Crystal record: Cd6Zn (R-3)

This crystal was derived from Ag6Cu (R-3) by replacing Ag by Cd, then replacing Cu by Zn.

Method
PBEsol: plane-wave DFT (our DFT code), gave the structure
HSE06: hybrid DFT (our DFT code), relaxed for itself
SevenNet-l3i5: machine-learned potential, relaxed for itself
r2SCAN: meta-GGA DFT (our DFT code), relaxed for itself

Computing times, on virtual CPUs of a shared AMD EPYC server
Method | k-points | One run
PBEsol (our DFT code) | 7×7×7 | 38 s on 1 CPU
r2SCAN-L (VASP) | 7×7×7 | not given
r2SCAN (our DFT code) | 7×7×7 | 33 s on 1 CPU
HSE06 (our DFT code) | 6×6×6 | 78 s on 6 CPUs
HSE12s (our DFT code) | 6×6×6 | 56 s on 6 CPUs
SevenNet-l3i5 | n/a | under 1 s on 1 CPU
One run is the wall time to compute the 7-atom cell from scratch, at fixed geometry with those k-points, plus any analysis of its bands, orbitals and charges, which differs between methods.

PBEsol: This metal's shear constants change too much with the k-mesh or smearing to give. HSE06 tends to make a metal's bands too wide and its moments too large, so a GGA is often nearer to measurement. The density of states is a broadened average over interpolated bands, and can be 20% or more from the value at the Fermi level itself.

Structure
The crystal is trigonal (R-3). Its primitive cell in extended XYZ format, in Å:
7
Lattice="3.8453 2.2201 2.7865 -3.8453 2.2201 2.7865 0 -4.4401 2.7865" pbc="T T T"
Zn 0 0 0
Cd -0.536 1.609 5.638
Cd 0.536 -1.609 2.722
Cd -1.125 -1.268 5.638
Cd 1.125 1.268 2.722
Cd 1.661 -0.34 5.638
Cd -1.661 0.34 2.722

Properties
Property | PBEsol | HSE06 | SevenNet-l3i5 | r2SCAN
Formation energy (eV/atom) | 0.054 | 0.033 | 0.022 | 0.051
Volume per atom (Å³) | 20.39 | 22.01 | 22.15 | 21.50
Bulk modulus (GPa) | n/a | 43 | 35 | 44
Density of states at E_F (states/eV per atom) | 0.38 | 0.29 | n/a | 0.30
Highest phonon at Γ (cm⁻¹) | 145 | 147 | 129 | 152

It has no band gap in PBEsol, and the states at the Fermi level are mainly Cd p and Cd s. It has none in HSE06 or HSE12s either. With 10×10×10 k-points in place of 7×7×7, PBEsol gives a density of states at E_F of 0.32 states/eV per atom.

Stability
At 0 K, r2SCAN finds no imaginary vibration at the zone centre. In PBEsol it is unstable against its elements.